Crystal record: Na2Li4MnCl8 (I4/mmm)

This crystal was built from Na6MnCl8 (Fm-3m) by replacing 66.7% of the Na by Li in an ordered pattern.

The DFT code relaxed the cell in PBE, with the DFT code's soft PAW datasets, plane waves to 420 eV, Gaussian smearing of 0.02 eV. That geometry also served for the hybrid HSE06. A copy was also relaxed with the machine-learned potential MACE-MPA-0 and r2SCAN+rVV10.

Computing times, on virtual CPUs of a shared Intel Xeon (Granite Rapids) server
Method | k-points | One run
PBE | 4×4×4 | 1.7 min on 1 CPU
r2SCAN+rVV10 | 4×4×4 | 1.8 min on 2 CPUs
HSE06 | 2×2×2 | 2.8 min on 2 CPUs
MACE-MPA-0 | n/a | under 1 s on 1 CPU
One run is the wall time to compute the 15-atom cell from scratch, at fixed geometry with those k-points, plus any analysis of its bands, orbitals and charges, which differs between methods.

The formation energy's elemental references include antiferromagnetic fcc Mn. The spins were started parallel, and another order may lie lower.

Tetragonal, I4/mmm (No. 139), with a = 7.607 Å, c = 10.749 Å
Na 4c (0, 1/2, 0)
Li 8f (1/4, 1/4, 1/4)
Cl 4d (0, 1/2, 1/4), 4e (0, 0, 0.2386), 8h (0.236, 0.236, 0)
Mn 2a (0, 0, 0)

Na has 6 Cl at 2.69 Å; Li has 6 Cl at 2.69 Å; Mn has 6 Cl at 2.54 to 2.56 Å.

Property | PBE | HSE06 | MACE-MPA-0 | r2SCAN+rVV10
Band gap (eV) | 2.39 | 5.56 | n/a | 3.55
Formation energy (eV/atom) | −1.684 | n/a | −1.757 | −2.020
Spin moment per atom (μB) | 0.33 | 0.33 | n/a | 0.33
Volume per atom (Å³) | 20.73 | n/a | 20.70 | 19.58
Bulk modulus (GPa) | 24 | n/a | 25 | n/a
Shear modulus (GPa) | 12 | n/a | 13 | n/a

In PBE the valence edge is mainly Mn d and Cl p; the conduction edge is mainly Mn d.

At 0 K, PBE finds no imaginary vibration at the zone centre. Its PBE energy of mixing from Na6MnCl8 and Li6MnCl8 in the Fm-3m structure is +25 meV/atom.